Relaxed structures: KH3O2

One point defect at a time was put into KH3O2: H vacancy (site 1 of 3); O vacancy (6-fold site); O vacancy (3-fold site). The perfect cell has 24 atoms. Its lattice was held, and the atoms relaxed.

KH3O2 (P21/c), relaxed in HSE06:
{"group": "P2_1/c", "cell": {"a": 5.907, "b": 5.806, "c": 7.865, "beta": 109.34}, "sites": [["H", "4e", 0.2708, 0.7178, 0.846], ["H", "4e", 0.2709, 0.7106, 0.5409], ["H", "4e", 0.4868, 0.004, 0.2467], ["K", "4e", 0.2013, 0.2446, 0.4242], ["O", "4e", 0.159, 0.7441, 0.4152], ["O", "4e", 0.449, 0.6584, 0.7384]]}

A neutral H vacancy (site 1 of 3) in KH3O2 (P21/c), 24-atom cell, spin-polarized, relaxed in HSE06:
23
Lattice="0 -5.8065 0 -5.9066 0 -0.0471 2.6637 0 -7.4003" pbc="T T T"
K 1.375 -4.352 -6.846
O 1.482 -1.453 -6.766
H 0.614 -1.589 -6.269
H -1.132 -5.676 -5.88
O -1.219 -4.712 -5.825
H -0.953 -2.75 -5.659
O -0.772 -1.812 -5.521
H -2.579 -4.449 -4.88
O -3.381 -4.324 -4.304
K -3.207 -1.422 -4.281
H -0.202 -1.64 -4.065
H -3.018 -4.158 -3.359
K -0.014 -4.404 -3.131
O 0.146 -1.515 -3.121
H -0.692 -1.304 -2.589
O -2.492 -3.905 -1.933
H -2.326 -2.956 -1.864
O -2.005 -0.983 -1.788
H -2.195 -0.036 -1.82
H -3.853 -4.324 -0.908
K -4.538 -1.547 -0.634
O -4.738 -4.538 -0.518
H -1.489 -1.27 -0.311

A neutral H vacancy (site 1 of 3) in KH3O2 (P21/c), 24-atom cell, spin-polarized, relaxed in PBEsol:
23
Lattice="0 -5.6097 0 -5.8406 0 -0.0083 2.683 0 -7.4515" pbc="T T T"
K 1.459 -4.212 -6.874
O 1.504 -1.411 -6.795
H 0.609 -1.512 -6.28
H -1.078 -5.484 -5.883
O -1.173 -4.497 -5.841
H -0.917 -2.634 -5.685
O -0.73 -1.678 -5.535
H -2.469 -4.299 -4.905
O -3.292 -4.2 -4.307
K -3.19 -1.394 -4.28
H -0.207 -1.555 -4.108
H -2.923 -4.047 -3.326
K 0.072 -4.249 -3.113
O 0.15 -1.46 -3.133
H -0.714 -1.28 -2.575
O -2.451 -3.832 -1.938
H -2.294 -2.86 -1.86
O -1.97 -1.019 -1.761
H -2.16 -0.052 -1.807
H -3.758 -4.164 -0.94
K -4.536 -1.481 -0.605
O -4.669 -4.336 -0.526
H -1.495 -1.253 -0.322

A neutral H vacancy (site 1 of 3) in KH3O2 (P21/c), 24-atom cell, spin-polarized, relaxed in r2SCAN:
23
Lattice="0 -5.7388 0 -5.8093 0 -0.0232 2.6495 0 -7.3665" pbc="T T T"
K 1.354 -4.297 -6.799
O 1.516 -1.424 -6.74
H 0.65 -1.628 -6.254
H -1.079 -0.039 -5.809
O -1.175 -4.813 -5.726
H -0.927 -2.868 -5.643
O -0.712 -1.935 -5.5
H -2.528 -4.449 -4.826
O -3.336 -4.257 -4.27
K -3.123 -1.396 -4.255
H -0.172 -1.688 -4.045
H -2.982 -4.037 -3.33
K -0.017 -4.358 -3.093
O 0.175 -1.504 -3.106
H -0.656 -1.229 -2.589
O -2.489 -3.715 -1.904
H -2.169 -5.627 -1.814
H -2.274 -2.772 -1.842
O -1.939 -0.829 -1.779
H -3.799 -4.243 -0.867
K -4.449 -1.549 -0.639
O -4.675 -4.515 -0.491
H -1.442 -1.185 -0.309

A neutral O vacancy (6-fold site) in KH3O2 (P21/c), 24-atom cell, relaxed in HSE06:
23
Lattice="0 -5.8065 0 -5.9066 0 -0.0471 2.6637 0 -7.4003" pbc="T T T"
K 1.074 -4.358 -6.831
O 1.644 -1.472 -6.825
H 0.809 -1.692 -6.314
O -1.273 -4.903 -5.632
H -1.07 -0.04 -5.617
H -0.853 -2.952 -5.534
O -0.557 -2.033 -5.484
H -2.597 -4.511 -4.845
O -3.419 -4.251 -4.318
K -3.084 -1.359 -4.298
H -0.07 -1.669 -3.978
H -3.063 -4.023 -3.394
K -0.061 -4.352 -3.287
O 0.241 -1.454 -3.045
H -0.59 -1.15 -2.555
O -2.479 -3.66 -1.962
H -2.118 -2.767 -1.969
H -2.115 -5.568 -1.848
O -1.889 -0.701 -1.764
H -5.041 -4.705 -0.751
K -4.24 -1.767 -0.677
H -1.346 -1.162 -0.326
H -4.749 -4.749 -0.046

A neutral O vacancy (6-fold site) in KH3O2 (P21/c), 24-atom cell, relaxed in PBEsol:
23
Lattice="0 -5.6097 0 -5.8406 0 -0.0083 2.683 0 -7.4515" pbc="T T T"
H -1.973 -4.578 -7.397
O 1.668 -1.433 -6.881
K 1.175 -4.22 -6.844
H 0.805 -1.613 -6.34
O -1.223 -4.648 -5.69
H -1.019 -0.002 -5.654
H -0.785 -2.822 -5.563
O -0.502 -1.876 -5.506
H -2.492 -4.337 -4.876
O -3.343 -4.123 -4.318
K -3.073 -1.327 -4.309
H -0.067 -1.592 -4.03
K 0.014 -4.212 -3.293
H -2.979 -3.916 -3.349
O 0.243 -1.414 -3.057
H -0.622 -1.126 -2.543
O -2.461 -3.617 -1.965
H -2.105 -2.703 -1.959
H -2.069 -5.377 -1.837
O -1.86 -0.736 -1.761
H -4.964 -4.553 -0.676
K -4.232 -1.72 -0.664
H -1.354 -1.139 -0.369

A neutral O vacancy (6-fold site) in KH3O2 (P21/c), 24-atom cell, relaxed in r2SCAN:
23
Lattice="0 -5.7388 0 -5.8093 0 -0.0232 2.6495 0 -7.3665" pbc="T T T"
K 1.101 -4.315 -6.791
O 1.653 -1.462 -6.79
H 0.824 -1.715 -6.279
O -1.225 -4.974 -5.611
H -1.004 -0.177 -5.559
H -0.84 -3.026 -5.497
O -0.517 -2.115 -5.426
H -2.519 -4.524 -4.829
O -3.343 -4.217 -4.317
K -3.032 -1.361 -4.238
H -0.068 -1.679 -3.932
H -2.993 -3.954 -3.394
K -0.04 -4.288 -3.266
O 0.245 -1.421 -3.006
H -0.587 -1.086 -2.524
O -2.466 -3.541 -1.961
H -2.073 -2.659 -1.952
H -2.087 -5.397 -1.826
O -1.855 -0.599 -1.731
H -4.92 -4.564 -0.752
K -4.188 -1.672 -0.622
H -1.333 -1.115 -0.315
H -4.649 -4.673 -0.048

A neutral O vacancy (3-fold site) in KH3O2 (P21/c), 24-atom cell, relaxed in HSE06:
23
Lattice="0 -5.8065 0 -5.9066 0 -0.0471 2.6637 0 -7.4003" pbc="T T T"
H -1.798 -4.531 -7.146
K 1.24 -4.371 -6.844
O 1.503 -1.449 -6.737
H 0.664 -1.731 -6.239
H -1.378 -4.775 -5.722
H -0.894 -3.121 -5.553
O -0.626 -2.192 -5.466
H -2.601 -4.493 -4.892
O -3.422 -4.353 -4.341
K -3.072 -1.432 -4.335
H -0.11 -1.776 -4.027
H -3.073 -4.16 -3.405
K -0.06 -4.436 -3.164
O 0.22 -1.521 -3.103
H -0.617 -1.322 -2.588
O -2.55 -3.874 -1.957
H -2.365 -2.926 -1.9
O -1.982 -0.989 -1.768
H -2.201 -0.052 -1.843
H -3.877 -4.19 -1.189
O -4.742 -4.405 -0.697
K -4.469 -1.481 -0.504
H -1.475 -1.274 -0.279

A neutral O vacancy (3-fold site) in KH3O2 (P21/c), 24-atom cell, relaxed in PBEsol:
23
Lattice="0 -5.6097 0 -5.8406 0 -0.0083 2.683 0 -7.4515" pbc="T T T"
H -1.682 -4.345 -7.113
K 1.317 -4.236 -6.875
O 1.513 -1.421 -6.782
H 0.631 -1.661 -6.251
H -1.293 -4.489 -5.733
H -0.844 -2.978 -5.57
O -0.592 -2.018 -5.483
H -2.468 -4.319 -4.915
O -3.319 -4.228 -4.352
K -3.078 -1.404 -4.351
H -0.121 -1.69 -4.091
H -2.975 -4.048 -3.373
K 0.02 -4.281 -3.156
O 0.221 -1.472 -3.12
H -0.641 -1.3 -2.583
O -2.526 -3.797 -1.963
H -2.343 -2.826 -1.902
O -1.955 -1.03 -1.764
H -2.176 -0.075 -1.845
H -3.773 -4.069 -1.172
O -4.66 -4.265 -0.64
K -4.48 -1.439 -0.496
H -1.489 -1.266 -0.303

A neutral O vacancy (3-fold site) in KH3O2 (P21/c), 24-atom cell, relaxed in r2SCAN:
23
Lattice="0 -5.7388 0 -5.8093 0 -0.0232 2.6495 0 -7.3665" pbc="T T T"
H -1.742 -4.526 -7.088
K 1.256 -4.323 -6.815
O 1.51 -1.442 -6.691
H 0.675 -1.762 -6.203
H -1.378 -4.846 -5.704
H -0.879 -3.208 -5.522
O -0.588 -2.282 -5.423
H -2.534 -4.493 -4.865
O -3.356 -4.309 -4.311
K -2.998 -1.43 -4.289
H -0.085 -1.814 -3.995
H -3.006 -4.067 -3.383
K -0.047 -4.391 -3.14
O 0.252 -1.522 -3.08
H -0.58 -1.271 -2.572
O -2.509 -3.716 -1.94
H -2.309 -2.769 -1.877
H -2.166 -5.668 -1.827
O -1.917 -0.861 -1.744
H -3.813 -4.093 -1.161
O -4.673 -4.354 -0.675
K -4.392 -1.471 -0.481
H -1.451 -1.218 -0.261
